Relaxed structures: NbOTe

Hydrostatic pressure was applied to NbOTe. The atoms and the lattice relaxed at each pressure.

NbOTe (Pmn21), at 5 GPa, relaxed in PBEsol (VASP):
{"group": "Pmn2_1", "cell": {"a": 3.502, "b": 5.253, "c": 5.524}, "sites": [["Nb", "2a", 0, 0.5892, 0.9613], ["O", "2a", 0, 0.3919, 0.279], ["Te", "2a", 0, 0.1088, 0.7598]]}

NbOTe (Pmn21), at 10 GPa, relaxed in PBEsol (VASP):
{"group": "Pmn2_1", "cell": {"a": 3.471, "b": 5.173, "c": 5.474}, "sites": [["Nb", "2a", 0, 0.5902, 0.9614], ["O", "2a", 0, 0.3871, 0.278], ["Te", "2a", 0, 0.1064, 0.7606]]}

NbOTe (Pmn21), at 20 GPa, relaxed in PBEsol (VASP):
{"group": "Pmn2_1", "cell": {"a": 3.413, "b": 5.06, "c": 5.388}, "sites": [["Nb", "2a", 0, 0.5909, 0.9622], ["O", "2a", 0, 0.3775, 0.2759], ["Te", "2a", 0, 0.1036, 0.762]]}
